Relaxed structures: PbTiO3

In PbTiO3, every Pb atom was replaced by Sr or Ba. Each began in the structure of PbTiO3, and the atoms and the lattice relaxed within its symmetry.

BaTiO3 (Pm-3m), held on the lattice of PbTiO3, relaxed in LDA (Quantum ESPRESSO):
{"group": "Pm-3m", "cell": {"a": 3.882}, "sites": [["Ba", "1a", 0, 0, 0], ["O", "3c", 0, 0.5, 0.5], ["Ti", "1b", 0.5, 0.5, 0.5]]}
